Relaxed structures: Mg

A uniaxial stress strained pure Mg along [11-20]. Positive strain is tensile. The atoms and the rest of the lattice relaxed, so that the only stress is the imposed one.

Mg (P63/mmc), +0.75% uniaxial strain along [11-20], relaxed in PBEsol (VASP):
{"group": "Cmcm", "cell": {"a": 3.204, "b": 5.462, "c": 5.136}, "sites": [["Mg", "4c", 0, 0.3315, 0.75]]}

Mg (P63/mmc), +1.5% uniaxial strain along [11-20], relaxed in PBEsol (VASP):
{"group": "Cmcm", "cell": {"a": 3.228, "b": 5.429, "c": 5.13}, "sites": [["Mg", "4c", 0, 0.3298, 0.75]]}

Mg (P63/mmc), +2.25% uniaxial strain along [11-20], relaxed in PBEsol (VASP):
{"group": "Cmcm", "cell": {"a": 3.252, "b": 5.402, "c": 5.126}, "sites": [["Mg", "4c", 0, 0.3281, 0.75]]}

Mg (P63/mmc), +2.25% uniaxial strain along [11-20], other dimensions held, relaxed in PBEsol (VASP):
{"group": "Cmcm", "cell": {"a": 3.252, "b": 5.508, "c": 5.138}, "sites": [["Mg", "4c", 0, 0.3309, 0.75]]}
